Relaxed structures: ScRhPtSn

Biaxial strain was applied to ScRhPtSn in the (110) plane. Positive strain is tensile. The atoms and the rest of the lattice relaxed, so that the only stress is the imposed one.

ScRhPtSn (I-4m2), relaxed in PBEsol (GPAW):
{"group": "I-4m2", "cell": {"a": 4.183, "c": 7.576}, "sites": [["Pt", "2c", 0, 0.5, 0.25], ["Rh", "2d", 0, 0.5, 0.75], ["Sc", "2a", 0, 0, 0], ["Sn", "2b", 0, 0, 0.5]]}

ScRhPtSn (I-4m2), +1.5% biaxial strain in the (110) plane, relaxed in r2SCAN (VASP):
{"group": "F222", "cell": {"a": 5.918, "b": 6.061, "c": 7.71}, "sites": [["Pt", "4c", 0.25, 0.25, 0.25], ["Rh", "4d", 0.25, 0.25, 0.75], ["Sc", "4a", 0, 0, 0], ["Sn", "4b", 0, 0, 0.5]]}

ScRhPtSn (I-4m2), +1.5% biaxial strain in the (110) plane, relaxed in PBEsol (GPAW):
{"group": "F222", "cell": {"a": 5.863, "b": 6.005, "c": 7.69}, "sites": [["Pt", "4c", 0.25, 0.25, 0.25], ["Rh", "4d", 0.25, 0.25, 0.75], ["Sc", "4a", 0, 0, 0], ["Sn", "4b", 0, 0, 0.5]]}

ScRhPtSn (I-4m2), +3% biaxial strain in the (110) plane, relaxed in r2SCAN (VASP):
{"group": "F222", "cell": {"a": 5.874, "b": 6.151, "c": 7.824}, "sites": [["Pt", "4c", 0.25, 0.25, 0.25], ["Rh", "4d", 0.25, 0.25, 0.75], ["Sc", "4a", 0, 0, 0], ["Sn", "4b", 0, 0, 0.5]]}

ScRhPtSn (I-4m2), +3% biaxial strain in the (110) plane, relaxed in PBEsol (GPAW):
{"group": "F222", "cell": {"a": 5.819, "b": 6.094, "c": 7.804}, "sites": [["Pt", "4c", 0.25, 0.25, 0.25], ["Rh", "4d", 0.25, 0.25, 0.75], ["Sc", "4a", 0, 0, 0], ["Sn", "4b", 0, 0, 0.5]]}

ScRhPtSn (I-4m2), +4.5% biaxial strain in the (110) plane, relaxed in r2SCAN (VASP):
{"group": "F222", "cell": {"a": 5.837, "b": 6.24, "c": 7.938}, "sites": [["Pt", "4c", 0.25, 0.25, 0.25], ["Rh", "4d", 0.25, 0.25, 0.75], ["Sc", "4a", 0, 0, 0], ["Sn", "4b", 0, 0, 0.5]]}

ScRhPtSn (I-4m2), +4.5% biaxial strain in the (110) plane, relaxed in PBEsol (GPAW):
{"group": "F222", "cell": {"a": 5.781, "b": 6.182, "c": 7.917}, "sites": [["Pt", "4c", 0.25, 0.25, 0.25], ["Rh", "4d", 0.25, 0.25, 0.75], ["Sc", "4a", 0, 0, 0], ["Sn", "4b", 0, 0, 0.5]]}

ScRhPtSn (I-4m2), +4.5% biaxial strain in the (110) plane, other dimensions held, relaxed in r2SCAN (VASP):
{"group": "F222", "cell": {"a": 5.971, "b": 6.24, "c": 7.938}, "sites": [["Pt", "4c", 0.25, 0.25, 0.25], ["Rh", "4d", 0.25, 0.25, 0.75], ["Sc", "4a", 0, 0, 0], ["Sn", "4b", 0, 0, 0.5]]}

ScRhPtSn (I-4m2), +4.5% biaxial strain in the (110) plane, other dimensions held, relaxed in PBEsol (GPAW):
{"group": "F222", "cell": {"a": 5.916, "b": 6.182, "c": 7.917}, "sites": [["Pt", "4c", 0.25, 0.25, 0.25], ["Rh", "4d", 0.25, 0.25, 0.75], ["Sc", "4a", 0, 0, 0], ["Sn", "4b", 0, 0, 0.5]]}
